Relaxed structures: CaPt3O4

One point defect at a time was put into CaPt3O4: O vacancy; Ca vacancy; Pt-on-Ca antisite. The perfect cell has 32 atoms. Its lattice was held, and the atoms relaxed.

CaPt3O4 (Pm-3n), relaxed in PBE (VASP):
{"group": "Pm-3n", "cell": {"a": 5.86}, "sites": [["Ca", "2a", 0, 0, 0], ["O", "8e", 0.25, 0.25, 0.25], ["Pt", "6c", 0, 0.5, 0.25]]}

A neutral O vacancy in CaPt3O4 (Pm-3n), 32-atom cell, relaxed in PBE (VASP):
{"group": "R32", "cell": {"a": 8.287, "c": 20.299}, "sites": [["Ca", "6c", 0, 0, 0.126], ["Ca", "6c", 0, 0, 0.3714], ["O", "3a", 0, 0, 0], ["O", "6c", 0, 0, 0.2473], ["O", "9d", 0, 0.4984, 0], ["O", "9e", 0, 0.5035, 0.5], ["O", "18f", 0.0076, 0.5057, 0.2503], ["Pt", "9d", 0, 0.251, 0], ["Pt", "9e", 0, 0.2185, 0.5], ["Pt", "18f", 0.0048, 0.7513, 0.2485]]}

A neutral Ca vacancy in CaPt3O4 (Pm-3n), 32-atom cell, relaxed in PBE (VASP):
{"group": "Fm-3", "cell": {"a": 11.72}, "sites": [["Ca", "4b", 0, 0, 0.5], ["Ca", "8c", 0.25, 0.25, 0.25], ["O", "32f", 0.1241, 0.1241, 0.3759], ["O", "32f", 0.1305, 0.1305, 0.1305], ["Pt", "48h", 0, 0.2476, 0.1237]]}

A neutral Pt-on-Ca antisite in CaPt3O4 (Pm-3n), 32-atom cell, relaxed in PBE (VASP):
{"group": "R-3", "cell": {"a": 8.287, "c": 20.299}, "sites": [["Ca", "3a", 0, 0, 0], ["Ca", "6c", 0, 0, 0.2553], ["O", "6c", 0, 0, 0.1213], ["O", "6c", 0, 0, 0.3951], ["O", "18f", 0.0014, 0.5003, 0.3722], ["O", "18f", 0.0319, 0.5163, 0.8767], ["Pt", "3b", 0, 0, 0.5], ["Pt", "18f", 0.0025, 0.7513, 0.8754], ["Pt", "18f", 0.0028, 0.7506, 0.3784]]}
